Computed properties of HfTaNbSi6 (P2)

This crystal was modelled from HfTaVSi6 (P2; itself made from TaSi2 by substitution) by replacing V by Nb.

GPAW relaxed the cell in PBEsol, with GPAW's PBE PAW data sets, plane waves to 550 eV, Gaussian smearing of 0.1 eV. A copy was also relaxed with the machine-learned potential MACE-MPA-0.

Computing times, on virtual CPUs of a shared server
Method | k-points | One run
PBEsol (GPAW) | 7×5×7 | 3.7 min on 2 CPUs
SCAN (VASP) | 7×5×7 | not given
MACE-MPA-0 | n/a | under 1 s on 1 CPU
One run is the wall time to compute the 9-atom cell from scratch, at fixed geometry with those k-points, plus any analysis of its bands, orbitals and charges, which differs between methods.

The density of states is a broadened average over interpolated bands, and can be 20% or more from the value at the Fermi level itself.

data_HfTaNbSi6
_symmetry_space_group_name_H-M 'P2'
_symmetry_Int_Tables_number 3
_cell_length_a 4.806
_cell_length_b 6.649
_cell_length_c 4.809
_cell_angle_alpha 90
_cell_angle_beta 119.7
_cell_angle_gamma 90
loop_
_atom_site_label
_atom_site_fract_x
_atom_site_fract_y
_atom_site_fract_z
Si1 0.8423 0.9996 0.1563
Si2 0.1593 0.6633 0.3232
Si3 0.3228 0.3371 0.1584
Nb1 0.5 0.6673 0
Hf1 0.5 0.0008 0.5
Ta1 0 0.3318 0.5

Method | Formation energy (eV/atom) | Volume per atom (Å³) | Bulk modulus (GPa) | Density of states at E_F (states/eV per atom)
PBEsol | −0.620 | 14.83 | n/a | 0.22
MACE-MPA-0 | −0.479 | 15.06 | 212 | n/a

It has no band gap in PBEsol.

At 0 K, MACE-MPA-0 finds no imaginary vibration in a supercell of 72 atoms.